Monoclinic Li2PbO2 from first principles

This crystal was built from Cu2PbO2 (C2/c) by replacing Cu by Li.

We optimised the atoms and lattice with plane-wave PBE in VASP, keeping the symmetry. We then ran the hybrid PBE0 (VASP) and mBJ (VASP) on the result. For comparison we relaxed it with the machine-learned potential SevenNet-0.

Computing times, on virtual CPUs of a shared server
Method | k-points | One run
PBE (VASP) | 5×5×6 | 4.2 min on 2 CPUs
mBJ (VASP) | 5×5×6 | 5.8 min on 2 CPUs
PBE0 (VASP) | 3×3×3 | 7.5 min on 4 CPUs
SevenNet-0 | n/a | under 1 s on 1 CPU
One run is the wall time to compute the 10-atom cell from scratch, at fixed geometry with those k-points, plus any analysis of its bands, orbitals and charges, which differs between methods.

The cell's proportions changed by 29% as it relaxed. A machine-learned potential finds that this structure, once disturbed, distorts and gains at least 89 meV per atom. The PBE0 k-mesh misses a band edge, which was reached by a step of 0.26 eV along the PBE bands. Spin-orbit coupling is left out of the properties listed below, though the crystal holds Pb. In PBE, the conduction edge lies off the points of symmetry and was only roughly located, which at times puts the electron mass 10% or more off.

Property | Method and value
Band gap (eV) | PBE gives 2.39, PBE0 gives 4.06, mBJ gives 3.20
Formation energy (eV/atom) | PBE gives −1.464, SevenNet-0 gives −1.449
Volume per atom (Å³) | PBE gives 15.07, SevenNet-0 gives 15.08
Harmonic-mean electron mass (m_e) | PBE gives 0.610
Highest TO phonon at Γ (cm⁻¹) | PBE gives 744, SevenNet-0 gives 711

In PBE the gap is indirect; the valence edge is mainly O p.

At 0 K, PBE finds it unstable, with imaginary vibration at the zone centre (down to 235i cm⁻¹).

data_Li2PbO2
_symmetry_space_group_name_H-M 'C2/c'
_symmetry_Int_Tables_number 15
_cell_length_a 7.573
_cell_length_b 8.861
_cell_length_c 5.854
_cell_angle_alpha 90
_cell_angle_beta 129.91
_cell_angle_gamma 90
loop_
_atom_site_label
_atom_site_fract_x
_atom_site_fract_y
_atom_site_fract_z
O1 0.1088 0.3094 0.1017
Li1 0.25 0.75 0
Li2 0 0.5 0
Pb1 0 0.1418 0.75

Pb has 4 O at 2.22 to 2.53 Å.